Crystal record: ZnAlGaSe4 (I-4)

This crystal was modelled from ZnAl2Se4 (I-4) by replacing 50% of the Al by Ga in an ordered pattern.

Structure relaxed by PBEsol in our DFT code. Also run on that structure: the hybrid HSE06@PBE (GPAW). Relaxed separately: the machine-learned potential SevenNet-0 and r2SCAN (our DFT code).

Computing times, on virtual CPUs of a shared Intel Xeon (Granite Rapids) server
Method | k-points | One run
PBEsol (our DFT code) | 6×6×6 | 74 s on 1 CPU
r2SCAN (our DFT code) | 6×6×6 | 67 s on 1 CPU
HSE06@PBE (GPAW) | 4×4×4 | not given
SevenNet-0 | n/a | under 1 s on 1 CPU
One run is the wall time to compute the 7-atom cell from scratch, at fixed geometry with those k-points, plus any analysis of its bands, orbitals and charges, which differs between methods.

The crystal is tetragonal (I-4). Its primitive cell in POSCAR format:
ZnAlGaSe4
1.0
-2.7521 2.7521 5.4404
2.7521 -2.7521 5.4404
2.7521 2.7521 -5.4404
Ga Al Zn Se
1 1 1 4
Direct
0.25 0.75 0.5
0.5 0.5 0
0 0 0
0.4015 0.8944 0.0298
0.1056 0.1353 0.5071
0.6282 0.5985 0.4929
0.8647 0.3718 0.9702

Al has 4 Se at 2.41 Å; Zn has 4 Se at 2.45 Å; Ga has 4 Se at 2.42 Å.

Property | PBEsol | HSE06@PBE | SevenNet-0 | r2SCAN
Band gap (eV) | 1.89 | 2.89 | n/a | 2.54
Formation energy (eV/atom) | −0.707 | n/a | −0.749 | −0.880
Volume per atom (Å³) | 23.55 | n/a | 25.02 | 24.21
Mean static permittivity | 10.0 | n/a | n/a | 9.0
Bulk modulus (GPa) | 42 | n/a | 37 | 44
Harmonic-mean electron mass (m_e) | 0.157 | n/a | n/a | 0.196
Harmonic-mean hole mass (m_e) | 0.33 | n/a | n/a | 0.40
Long-wavelength refractive index | 2.69 | n/a | n/a | 2.48
Shear modulus (GPa) | 26 | n/a | 20 | 27
Debye temperature from elasticity (K) | 267 | n/a | 240 | 276

In PBEsol the gap is direct; the valence edge is mainly Se p.

At 0 K, PBEsol finds no imaginary vibration at the zone centre.